Ba2CoNaN (P4/mmm)

This crystal was built from Ba2CoAgN (P4/mmm) by replacing Ag by Na.

The geometry is from r2SCAN (our DFT code, 500 eV cutoff) under symmetry constraints. Values from the hybrid HSE06 (our DFT code) and PBEsol (our DFT code) follow a separate relaxation.

Computing times, on virtual CPUs of a shared AMD EPYC server
Method | k-points | One run
r2SCAN (our DFT code) | 6×6×10 | 59 s on 1 CPU
r2SCAN (VASP) | 6×6×10 | not given
PBEsol (our DFT code) | 6×6×10 | 41 s on 1 CPU
r2SCAN+rVV10 (our DFT code) | 6×6×10 | 42 s on 2 CPUs
HSE06 (our DFT code) | 5×5×8 | 54 s on 2 CPUs
PBEsol+DMFT (w2dynamics) | 10×6×6 | not given
One run is the wall time to compute the 5-atom cell from scratch, at fixed geometry with those k-points, plus any analysis of its bands, orbitals and charges, which differs between methods. DMFT's k-points and times are for primitive cells, which can have fewer atoms, and one run covers its bands and all the iterations of its loop.

The properties listed below are for a state with no moment on Co. HSE06 tends to make a metal's bands too wide and its moments too large, so a GGA is often nearer to measurement. The density of states is a broadened average over interpolated bands, and can be 20% or more from the value at the Fermi level itself.

data_Ba2CoNaN
_symmetry_space_group_name_H-M 'P4/mmm'
_symmetry_Int_Tables_number 123
_cell_length_a 5.947
_cell_length_b 5.947
_cell_length_c 3.562
_cell_angle_alpha 90
_cell_angle_beta 90
_cell_angle_gamma 90
loop_
_atom_site_label
_atom_site_fract_x
_atom_site_fract_y
_atom_site_fract_z
N1 0 0 0.5
Co1 0 0 0
Na1 0.5 0.5 0
Ba1 0 0.5 0.5

At 0 K, PBEsol finds no imaginary vibration at the zone centre.

Formation energy (eV/atom): r2SCAN gives −0.122, HSE06 gives 0.058, PBEsol gives −0.199
Volume per atom (Å³): r2SCAN gives 25.20, HSE06 gives 24.97, PBEsol gives 24.15
Bulk modulus (GPa): r2SCAN gives 44, HSE06 gives 45, PBEsol gives 47
Density of states at E_F (states/eV per atom): r2SCAN gives 0.48, HSE06 gives 0.39, PBEsol gives 0.50
Shear modulus (GPa): r2SCAN gives 23, HSE06 gives 24, PBEsol gives 25
Debye temperature from elasticity (K): r2SCAN gives 248, HSE06 gives 251, PBEsol gives 255

It has no band gap in r2SCAN. It has none in HSE06 either. LDA in the program VASP disagrees on the formation energy, giving −0.340 eV/atom. Dynamical mean-field theory (PBEsol+DMFT in w2dynamics; U = 8.1 eV and J = 0.88 eV on Co d; a static U of 6 eV on N p) describes the paramagnet at 600 K. Such results depend on U and J, and some true Mott insulators stay metals. The paramagnet is a Fermi liquid. It has a mass enhancement of 1.9 and unscreened d moments of up to 0.8 μB.